Relaxed structures: Cd2SSe

One point defect at a time was put into Cd2SSe: Se-on-S antisite (site 4 of 4); Se vacancy (site 1 of 4); Cd vacancy (site 4 of 8). The perfect cell has 48 atoms. Its lattice was held, and the atoms relaxed.

A neutral Se-on-S antisite (site 4 of 4) in Cd2SSe (R3m), 48-atom cell, relaxed in r2SCAN:
48
Lattice="6.3656 -3.6752 0 6.3656 3.6752 0 -2.1219 1.2251 27.7655" pbc="T T T"
Cd 0 0 0.087
Cd 4.244 0 0.087
Cd 8.487 0 0.096
S 0 0 2.627
S 4.244 0 2.627
S 8.487 0 2.634
Cd 2.122 -1.223 3.406
Cd 6.364 -1.226 3.406
Cd 4.245 2.45 3.406
Se 2.123 -1.224 6.058
Se 6.365 -1.226 6.058
Se 4.244 2.45 6.058
Cd 4.244 -2.45 7.011
Cd 2.122 1.225 7.011
Cd 6.366 1.225 7.007
Se 4.244 -2.45 9.656
Se 2.122 1.225 9.656
Se 6.366 1.225 9.651
Cd 4.245 0.001 10.608
Cd 8.486 0.001 10.608
Cd 6.366 3.674 10.608
S 4.249 0.003 13.147
S 8.483 0.003 13.147
S 6.366 3.67 13.147
Cd 2.129 -1.221 13.923
Cd 6.366 -1.233 13.923
Cd 4.237 2.454 13.923
S 2.132 -1.219 16.468
S 6.366 -1.237 16.468
S 4.233 2.456 16.468
Cd 6.366 1.225 17.201
Cd 4.244 -2.45 17.266
Cd 2.122 1.225 17.266
S 4.244 -2.45 19.818
S 2.122 1.225 19.818
Se 6.366 1.225 19.839
Cd 4.177 -0.039 20.655
Cd 8.554 -0.039 20.655
Cd 0 0.077 20.655
Se 0 0.009 23.305
Se 4.236 -0.004 23.305
Se 8.495 -0.004 23.305
Cd 6.365 -1.219 24.258
Cd 4.249 2.447 24.257
Cd 8.482 2.447 24.258
Se 6.366 -1.222 26.902
Se 4.246 2.449 26.901
Se 8.485 2.449 26.902

A neutral Se-on-S antisite (site 4 of 4) in Cd2SSe (R3m), 48-atom cell, relaxed in PBEsol:
48
Lattice="6.31 -3.6431 0 6.31 3.6431 0 -2.1033 1.2144 27.5229" pbc="T T T"
Cd 0 0 0.089
Cd 4.207 0 0.089
Cd 8.413 0 0.099
S 0 0 2.606
S 4.207 0 2.606
S 8.413 0 2.613
Cd 2.104 -1.213 3.374
Cd 6.309 -1.216 3.374
Cd 4.208 2.428 3.374
Se 2.104 -1.214 6.004
Se 6.31 -1.216 6.004
Se 4.207 2.429 6.004
Cd 6.311 1.214 6.948
Cd 4.207 -2.429 6.952
Cd 2.104 1.215 6.952
Se 4.207 -2.429 9.572
Se 2.104 1.214 9.572
Se 6.31 1.214 9.568
Cd 4.208 0.001 10.519
Cd 8.412 0.001 10.52
Cd 6.31 3.641 10.519
S 4.212 0.003 13.036
S 8.409 0.003 13.036
S 6.31 3.637 13.036
Cd 2.11 -1.211 13.802
Cd 6.31 -1.222 13.802
Cd 4.2 2.432 13.802
S 2.113 -1.208 16.326
S 6.31 -1.226 16.326
S 4.196 2.435 16.326
Cd 6.31 1.214 17.049
Cd 4.207 -2.429 17.112
Cd 2.103 1.214 17.112
S 4.206 -2.429 19.642
S 2.103 1.215 19.642
Se 6.31 1.215 19.666
Cd 4.138 -0.039 20.471
Cd 8.481 -0.039 20.471
Cd 0 0.079 20.471
Se 0 0.009 23.098
Se 4.199 -0.004 23.098
Se 8.42 -0.004 23.098
Cd 6.31 -1.209 24.045
Cd 4.211 2.426 24.045
Cd 8.409 2.426 24.045
Se 6.31 -1.211 26.665
Se 4.209 2.427 26.665
Se 8.411 2.427 26.665

A neutral Se vacancy (site 1 of 4) in Cd2SSe (R3m), 48-atom cell, relaxed in r2SCAN:
47
Lattice="6.3656 -3.6752 0 6.3656 3.6752 0 -2.1219 1.2251 27.7655" pbc="T T T"
Cd 8.402 0.049 0.191
Cd 12.558 0.039 0.252
Cd 4.123 0.131 0.252
S 8.374 0.066 2.747
S 4.089 0.188 2.819
S 6.125 3.715 2.819
Cd 6.211 -1.122 3.47
Cd 8.321 2.533 3.47
Cd 4.028 2.575 3.966
Se 6.388 -1.402 6.108
Se 2.286 -1.156 6.108
Cd 10.554 0.599 6.636
Cd 2.637 1.586 6.636
Cd 6.818 0.964 7.125
Se 10.689 1.104 9.368
Se 2.266 1.217 9.368
Se 6.47 1.165 9.681
Cd 4.269 -0.129 10.421
Cd 0.125 0.043 10.421
Cd 8.665 -0.103 10.559
S 4.3 -0.055 13
S 0.075 -0.021 13
S 8.563 -0.044 13.092
Cd 4.337 2.396 13.845
Cd 6.414 -1.265 13.865
Cd 2.18 -1.247 13.865
S 2.145 -1.236 16.431
S 6.387 -1.24 16.431
S 4.278 2.43 16.416
Cd 2.149 1.218 17.251
Cd 6.391 1.21 17.26
Cd 10.629 1.206 17.251
S 2.107 1.238 19.82
S 6.351 1.233 19.826
S 10.591 1.231 19.82
Cd -0.016 0.012 20.645
Cd 4.225 0.008 20.645
Cd 8.469 0.011 20.661
Se -0.066 0.037 23.322
Se 4.179 0.038 23.322
Se 8.413 0.043 23.339
Cd 2.056 -1.175 24.332
Cd 6.29 -1.193 24.332
Cd 4.173 2.491 24.316
Se 6.211 -1.185 27.003
Se 2.01 -1.112 27.003
Se 4.141 2.509 26.986

A neutral Se vacancy (site 1 of 4) in Cd2SSe (R3m), 48-atom cell, relaxed in PBEsol:
47
Lattice="6.31 -3.6431 0 6.31 3.6431 0 -2.1033 1.2144 27.5229" pbc="T T T"
Cd 8.325 0.051 0.197
Cd 12.442 0.04 0.26
Cd 4.082 0.134 0.26
S 8.295 0.069 2.73
S 4.047 0.191 2.803
S 6.065 3.686 2.803
Cd 6.151 -1.108 3.446
Cd 8.242 2.513 3.446
Cd 3.987 2.556 3.937
Se 6.335 -1.407 6.058
Se 2.283 -1.14 6.058
Cd 10.461 0.582 6.569
Cd 2.623 1.579 6.569
Cd 6.77 0.949 7.064
Se 10.601 1.091 9.274
Se 2.252 1.203 9.274
Se 6.421 1.15 9.6
Cd 4.236 -0.13 10.328
Cd 0.128 0.039 10.328
Cd 8.597 -0.106 10.465
S 4.266 -0.057 12.883
S 0.079 -0.023 12.883
S 8.492 -0.045 12.976
Cd 6.362 -1.256 13.74
Cd 2.165 -1.238 13.74
Cd 4.303 2.373 13.72
S 2.127 -1.226 16.285
S 6.332 -1.23 16.285
S 4.242 2.409 16.27
Cd 2.131 1.206 17.097
Cd 6.336 1.199 17.107
Cd 10.537 1.195 17.097
S 2.088 1.228 19.645
S 10.497 1.221 19.645
S 6.294 1.224 19.651
Cd -0.017 0.013 20.462
Cd 4.187 0.009 20.462
Cd 8.394 0.011 20.477
Se 4.138 0.04 23.117
Se 8.335 0.045 23.135
Se 6.241 3.682 23.117
Cd 2.034 -1.162 24.123
Cd 6.23 -1.18 24.123
Cd 4.132 2.472 24.107
Se 6.15 -1.173 26.77
Se 1.988 -1.097 26.77
Se 4.102 2.489 26.754

A neutral Cd vacancy (site 4 of 8) in Cd2SSe (R3m), 48-atom cell, relaxed in r2SCAN:
47
Lattice="6.3656 -3.6752 0 6.3656 3.6752 0 -2.1219 1.2251 27.7655" pbc="T T T"
Cd 0.001 0 0.113
Cd 4.244 0 0.104
Cd 8.488 0 0.104
S 0.001 -0.001 2.663
S 4.245 -0.001 2.653
S 8.489 -0.001 2.653
Cd 2.127 -1.228 3.476
Cd 6.367 -1.222 3.476
Cd 4.241 2.447 3.476
Se 2.127 -1.228 6.133
Se 6.367 -1.222 6.133
Se 4.242 2.448 6.133
Cd 4.245 -2.451 7.174
Cd 2.123 1.224 7.173
Cd 6.367 1.224 7.173
Se 4.409 -2.546 9.777
Se 1.958 1.13 9.776
Se 6.366 1.414 9.776
Cd 4.244 0 10.561
Cd 8.488 0 10.561
S -0.001 0.001 13.038
S 4.243 0.001 13.126
S 8.486 0.001 13.126
Cd 6.364 -1.29 13.836
Cd 2.064 -1.191 13.836
Cd 4.299 2.484 13.836
S 2.122 -1.225 16.433
S 6.364 -1.223 16.433
S 4.241 2.45 16.433
Cd 4.245 -2.451 17.201
Cd 2.117 1.224 17.201
Cd 6.364 1.229 17.201
S 4.242 -2.449 19.783
S 2.121 1.226 19.782
S 6.365 1.225 19.782
Cd -0.001 0 20.567
Cd 4.243 0.001 20.568
Cd 8.486 0 20.568
Se 0.001 0 23.248
Se 4.244 0.001 23.249
Se 8.487 0 23.249
Cd 2.123 -1.226 24.224
Cd 6.365 -1.226 24.224
Cd 4.244 2.451 24.224
Se 2.124 -1.226 26.888
Se 6.365 -1.226 26.888
Se 4.244 2.452 26.888

A neutral Cd vacancy (site 4 of 8) in Cd2SSe (R3m), 48-atom cell, relaxed in PBEsol:
47
Lattice="6.31 -3.6431 0 6.31 3.6431 0 -2.1033 1.2144 27.5229" pbc="T T T"
Cd 0.001 0 0.126
Cd 4.207 0 0.115
Cd 8.414 0 0.115
S 4.208 -0.001 2.641
S 8.414 0 2.641
S 0.001 -0.001 2.653
Cd 2.108 -1.217 3.461
Cd 6.311 -1.21 3.461
Cd 4.204 2.426 3.461
Se 2.11 -1.218 6.096
Se 6.311 -1.21 6.096
Se 4.203 2.425 6.096
Cd 4.209 -2.43 7.135
Cd 2.104 1.213 7.134
Cd 6.311 1.214 7.134
Se 4.407 -2.544 9.716
Se 1.906 1.099 9.715
Se 6.311 1.443 9.715
Cd 4.208 -0.001 10.451
Cd 8.414 -0.001 10.451
S -0.001 0.001 12.867
S 4.206 0.001 13.002
S 8.412 0.001 13.002
Cd 6.309 -1.287 13.697
Cd 2.039 -1.177 13.697
Cd 4.269 2.466 13.697
S 2.101 -1.213 16.272
S 6.308 -1.214 16.272
S 4.206 2.43 16.272
Cd 4.207 -2.429 17.037
Cd 2.1 1.214 17.037
Cd 6.309 1.217 17.037
S 4.205 -2.428 19.599
S 2.103 1.215 19.598
S 6.309 1.214 19.598
Cd -0.001 0.001 20.378
Cd 4.205 0.001 20.379
Cd 8.412 0.001 20.379
Se 0 0 23.04
Se 4.206 0.001 23.041
Se 8.412 0 23.041
Cd 2.104 -1.215 24.015
Cd 6.309 -1.215 24.015
Cd 4.207 2.43 24.015
Se 2.106 -1.216 26.656
Se 6.308 -1.216 26.656
Se 4.207 2.431 26.656
